Relaxed structures: Al3P2As

Films of Al3P2As with (010) faces were cut to different thicknesses. Each has the bulk's composition, and bare surfaces. Indices refer to the conventional cell of the ordered crystal (Imm2). On the cubic axes of the simpler crystal in which P and As aren't told apart, (010) is of the type {110}. The in-plane lattice was held at the bulk's, and all atoms relaxed.

The (010) surface of Al3P2As (Imm2), 11.7 Å film, relaxed in PBEsol:
12
Lattice="3.916 0 0 0 5.5353 0 0 0 22.8859" pbc="T T F"
P 0 1.323 6.353
Al 1.958 2.42 6.978
Al 0 0.171 8.413
As 1.958 4.258 8.541
P 0 1.461 10.435
Al 1.958 2.821 10.552
Al 0 0.053 12.334
P 1.958 4.229 12.451
As 0 1.49 14.345
Al 1.958 2.939 14.473
Al 0 5.188 15.908
P 1.958 4.09 16.532
